Relaxed structures: Co2PdSi2

Biaxial strain was applied to Co2PdSi2 in the (100) plane. Positive strain is tensile. Indices refer to the conventional cell of the ordered crystal (P4/mbm). The atoms and the rest of the lattice relaxed, so that the only stress is the imposed one.

Co2PdSi2 (P4/mbm), relaxed in PBEsol (VASP):
{"group": "P4/mbm", "cell": {"a": 6.607, "c": 2.627}, "sites": [["Co", "4g", 0.1418, 0.6418, 0], ["Pd", "2b", 0, 0, 0.5], ["Si", "4h", 0.1513, 0.3487, 0.5]]}

Co2PdSi2 (P4/mbm), -2.4% biaxial strain in the (100) plane, relaxed in r2SCAN (VASP):
{"group": "Pbam", "cell": {"a": 6.469, "b": 6.771, "c": 2.563}, "sites": [["Co", "4g", 0.1429, 0.3599, 0], ["Pd", "2b", 0, 0, 0.5], ["Si", "4h", 0.152, 0.6512, 0.5]]}

Co2PdSi2 (P4/mbm), -2.4% biaxial strain in the (100) plane, relaxed in PBEsol (VASP):
{"group": "Pbam", "cell": {"a": 6.449, "b": 6.753, "c": 2.564}, "sites": [["Co", "4g", 0.1434, 0.36, 0], ["Pd", "2b", 0, 0, 0.5], ["Si", "4h", 0.1522, 0.6519, 0.5]]}

Co2PdSi2 (P4/mbm), -1.2% biaxial strain in the (100) plane, relaxed in r2SCAN (VASP):
{"group": "Pbam", "cell": {"a": 6.549, "b": 6.698, "c": 2.594}, "sites": [["Co", "4g", 0.1422, 0.3591, 0], ["Pd", "2b", 0, 0, 0.5], ["Si", "4h", 0.1514, 0.651, 0.5]]}

Co2PdSi2 (P4/mbm), -1.2% biaxial strain in the (100) plane, relaxed in PBEsol (VASP):
{"group": "Pbam", "cell": {"a": 6.528, "b": 6.678, "c": 2.595}, "sites": [["Co", "4g", 0.1425, 0.359, 0], ["Pd", "2b", 0, 0, 0.5], ["Si", "4h", 0.1518, 0.6516, 0.5]]}

Co2PdSi2 (P4/mbm), +1.2% biaxial strain in the (100) plane, relaxed in r2SCAN (VASP):
{"group": "Pbam", "cell": {"a": 6.562, "b": 6.708, "c": 2.657}, "sites": [["Co", "4g", 0.1424, 0.6413, 0], ["Pd", "2b", 0, 0, 0.5], ["Si", "4h", 0.1506, 0.3498, 0.5]]}

Co2PdSi2 (P4/mbm), +1.2% biaxial strain in the (100) plane, relaxed in PBEsol (VASP):
{"group": "Pbam", "cell": {"a": 6.54, "b": 6.686, "c": 2.658}, "sites": [["Co", "4g", 0.1427, 0.6413, 0], ["Pd", "2b", 0, 0, 0.5], ["Si", "4h", 0.151, 0.3492, 0.5]]}

Co2PdSi2 (P4/mbm), +2.4% biaxial strain in the (100) plane, relaxed in r2SCAN (VASP):
{"group": "Pbam", "cell": {"a": 6.499, "b": 6.788, "c": 2.689}, "sites": [["Co", "4g", 0.143, 0.6411, 0], ["Pd", "2b", 0, 0, 0.5], ["Si", "4h", 0.1504, 0.3505, 0.5]]}

Co2PdSi2 (P4/mbm), +2.4% biaxial strain in the (100) plane, relaxed in PBEsol (VASP):
{"group": "Pbam", "cell": {"a": 6.476, "b": 6.766, "c": 2.69}, "sites": [["Co", "4g", 0.1434, 0.641, 0], ["Pd", "2b", 0, 0, 0.5], ["Si", "4h", 0.1507, 0.3497, 0.5]]}

Co2PdSi2 (P4/mbm), +2.4% biaxial strain in the (100) plane, other dimensions held, relaxed in r2SCAN (VASP):
{"group": "Pbam", "cell": {"a": 6.628, "b": 6.788, "c": 2.689}, "sites": [["Co", "4g", 0.1416, 0.6406, 0], ["Pd", "2b", 0, 0, 0.5], ["Si", "4h", 0.151, 0.3496, 0.5]]}

Co2PdSi2 (P4/mbm), +2.4% biaxial strain in the (100) plane, other dimensions held, relaxed in PBEsol (VASP):
{"group": "Pbam", "cell": {"a": 6.607, "b": 6.766, "c": 2.69}, "sites": [["Co", "4g", 0.1419, 0.6407, 0], ["Pd", "2b", 0, 0, 0.5], ["Si", "4h", 0.1514, 0.3489, 0.5]]}
